Relaxed structures: InGa3P4

In strained InGa3P4, one Ga atom in 12 (site 3 of 3) was replaced by Si, Cd or Hg. All runs used one cell of 32 atoms, in which the atoms and the lattice normal to the strained plane relaxed.

InGa3P4 (R3m), under +3% of biaxial strain in the (0001) plane ({111} on the underlying cubic axes), relaxed in PBEsol (VASP):
{"group": "R3m", "cell": {"a": 4.036, "c": 38.0}, "sites": [["Ga", "3a", 0, 0, 0.2521], ["Ga", "3a", 0, 0, 0.7471], ["Ga", "3a", 0, 0, 0.9996], ["In", "3a", 0, 0, 0.4997], ["P", "3a", 0, 0, 0.0617], ["P", "3a", 0, 0, 0.3142], ["P", "3a", 0, 0, 0.5667], ["P", "3a", 0, 0, 0.8089]]}

Si substituting for Ga (site 3 of 3) in InGa3P4 (R3m), under +3% of biaxial strain in the (0001) plane ({111} on the underlying cubic axes), 1 in 12, relaxed in PBEsol (VASP):
{"group": "R3m", "cell": {"a": 8.073, "c": 37.675}, "sites": [["Ga", "3a", 0, 0, 0.0005], ["Ga", "3a", 0, 0, 0.253], ["Ga", "9b", 0.0027, 0.5013, 0.001], ["Ga", "9b", 0.1669, 0.3338, 0.5871], ["Ga", "9b", 0.1698, 0.3396, 0.0809], ["In", "3a", 0, 0, 0.5009], ["In", "9b", 0.0036, 0.5018, 0.5001], ["P", "3a", 0, 0, 0.1898], ["P", "3a", 0, 0, 0.4336], ["P", "3a", 0, 0, 0.6872], ["P", "3a", 0, 0, 0.9382], ["P", "9b", 0.0001, 0.5001, 0.1914], ["P", "9b", 0.0005, 0.5003, 0.6854], ["P", "9b", 0.0104, 0.5052, 0.4321], ["P", "9b", 0.167, 0.3341, 0.2717], ["Si", "3a", 0, 0, 0.7477]]}

Cd substituting for Ga (site 3 of 3) in InGa3P4 (R3m), under +3% of biaxial strain in the (0001) plane ({111} on the underlying cubic axes), 1 in 12, relaxed in PBEsol (VASP):
{"group": "R3m", "cell": {"a": 8.073, "c": 38.147}, "sites": [["Cd", "3a", 0, 0, 0.7489], ["Ga", "3a", 0, 0, 0.0006], ["Ga", "3a", 0, 0, 0.2533], ["Ga", "9b", 0.0041, 0.502, 0.7484], ["Ga", "9b", 0.1667, 0.3335, 0.5861], ["Ga", "9b", 0.167, 0.334, 0.3335], ["In", "3a", 0, 0, 0.4996], ["In", "9b", 0.1681, 0.3361, 0.8334], ["P", "3a", 0, 0, 0.1922], ["P", "3a", 0, 0, 0.433], ["P", "3a", 0, 0, 0.6827], ["P", "3a", 0, 0, 0.9384], ["P", "9b", 0.001, 0.5005, 0.938], ["P", "9b", 0.1667, 0.3335, 0.0193], ["P", "9b", 0.1668, 0.3336, 0.5243], ["P", "9b", 0.1732, 0.3464, 0.7674]]}

Hg substituting for Ga (site 3 of 3) in InGa3P4 (R3m), under +3% of biaxial strain in the (0001) plane ({111} on the underlying cubic axes), 1 in 12, relaxed in PBEsol (VASP):
{"group": "R3m", "cell": {"a": 8.073, "c": 38.149}, "sites": [["Ga", "3a", 0, 0, 0.0005], ["Ga", "3a", 0, 0, 0.2533], ["Ga", "9b", 0.0031, 0.5015, 0.7482], ["Ga", "9b", 0.1668, 0.3335, 0.5861], ["Ga", "9b", 0.1669, 0.3339, 0.3335], ["Hg", "3a", 0, 0, 0.7493], ["In", "3a", 0, 0, 0.4997], ["In", "9b", 0.1679, 0.3359, 0.8335], ["P", "3a", 0, 0, 0.1922], ["P", "3a", 0, 0, 0.4331], ["P", "3a", 0, 0, 0.6829], ["P", "3a", 0, 0, 0.9383], ["P", "9b", 0.0008, 0.5004, 0.938], ["P", "9b", 0.1667, 0.3334, 0.0192], ["P", "9b", 0.1667, 0.3335, 0.5243], ["P", "9b", 0.1733, 0.3466, 0.7675]]}
